Relaxed structures: YAs

Biaxial strain was applied to YAs in the (001) plane. Positive strain is tensile. The atoms and the rest of the lattice relaxed, so that the only stress is the imposed one.

YAs (Fm-3m), -1.5% biaxial strain in the (001) plane, relaxed in PBEsol (our DFT code):
{"group": "I4/mmm", "cell": {"a": 4.004, "c": 5.77}, "sites": [["As", "2b", 0, 0, 0.5], ["Y", "2a", 0, 0, 0]]}

YAs (Fm-3m), -1.5% biaxial strain in the (001) plane, relaxed in optB86b-vdW (VASP):
{"group": "I4/mmm", "cell": {"a": 4.033, "c": 5.811}, "sites": [["As", "2b", 0, 0, 0.5], ["Y", "2a", 0, 0, 0]]}

YAs (Fm-3m), -1.5% biaxial strain in the (001) plane, relaxed in r2SCAN (our DFT code):
{"group": "I4/mmm", "cell": {"a": 4.057, "c": 5.851}, "sites": [["As", "2b", 0, 0, 0.5], ["Y", "2a", 0, 0, 0]]}

YAs (Fm-3m), -1.5% biaxial strain in the (001) plane, relaxed in PBE (CP2K):
{"group": "I4/mmm", "cell": {"a": 4.06, "c": 5.854}, "sites": [["As", "2b", 0, 0, 0.5], ["Y", "2a", 0, 0, 0]]}

YAs (Fm-3m), -3% biaxial strain in the (001) plane, relaxed in PBEsol (our DFT code):
{"group": "I4/mmm", "cell": {"a": 3.943, "c": 5.791}, "sites": [["As", "2b", 0, 0, 0.5], ["Y", "2a", 0, 0, 0]]}

YAs (Fm-3m), -3% biaxial strain in the (001) plane, relaxed in optB86b-vdW (VASP):
{"group": "I4/mmm", "cell": {"a": 3.972, "c": 5.832}, "sites": [["As", "2b", 0, 0, 0.5], ["Y", "2a", 0, 0, 0]]}

YAs (Fm-3m), -3% biaxial strain in the (001) plane, relaxed in r2SCAN (our DFT code):
{"group": "I4/mmm", "cell": {"a": 3.995, "c": 5.877}, "sites": [["As", "2b", 0, 0, 0.5], ["Y", "2a", 0, 0, 0]]}

YAs (Fm-3m), -3% biaxial strain in the (001) plane, relaxed in PBE (CP2K):
{"group": "I4/mmm", "cell": {"a": 3.998, "c": 5.879}, "sites": [["As", "2b", 0, 0, 0.5], ["Y", "2a", 0, 0, 0]]}

YAs (Fm-3m), -4.5% biaxial strain in the (001) plane, relaxed in PBEsol (our DFT code):
{"group": "I4/mmm", "cell": {"a": 3.882, "c": 5.811}, "sites": [["As", "2b", 0, 0, 0.5], ["Y", "2a", 0, 0, 0]]}

YAs (Fm-3m), -4.5% biaxial strain in the (001) plane, relaxed in optB86b-vdW (VASP):
{"group": "I4/mmm", "cell": {"a": 3.91, "c": 5.852}, "sites": [["As", "2b", 0, 0, 0.5], ["Y", "2a", 0, 0, 0]]}

YAs (Fm-3m), -4.5% biaxial strain in the (001) plane, relaxed in r2SCAN (our DFT code):
{"group": "I4/mmm", "cell": {"a": 3.934, "c": 5.903}, "sites": [["As", "2b", 0, 0, 0.5], ["Y", "2a", 0, 0, 0]]}

YAs (Fm-3m), -4.5% biaxial strain in the (001) plane, relaxed in PBE (CP2K):
{"group": "I4/mmm", "cell": {"a": 3.936, "c": 5.905}, "sites": [["As", "2b", 0, 0, 0.5], ["Y", "2a", 0, 0, 0]]}

YAs (Fm-3m), -4.5% biaxial strain in the (001) plane, other dimensions held, relaxed in PBEsol (our DFT code):
{"group": "I4/mmm", "cell": {"a": 3.882, "c": 5.749}, "sites": [["As", "2b", 0, 0, 0.5], ["Y", "2a", 0, 0, 0]]}

YAs (Fm-3m), -4.5% biaxial strain in the (001) plane, other dimensions held, relaxed in optB86b-vdW (VASP):
{"group": "I4/mmm", "cell": {"a": 3.91, "c": 5.791}, "sites": [["As", "2b", 0, 0, 0.5], ["Y", "2a", 0, 0, 0]]}

YAs (Fm-3m), -4.5% biaxial strain in the (001) plane, other dimensions held, relaxed in r2SCAN (our DFT code):
{"group": "I4/mmm", "cell": {"a": 3.934, "c": 5.825}, "sites": [["As", "2b", 0, 0, 0.5], ["Y", "2a", 0, 0, 0]]}

YAs (Fm-3m), -4.5% biaxial strain in the (001) plane, other dimensions held, relaxed in PBE (CP2K):
{"group": "I4/mmm", "cell": {"a": 3.936, "c": 5.829}, "sites": [["As", "2b", 0, 0, 0.5], ["Y", "2a", 0, 0, 0]]}
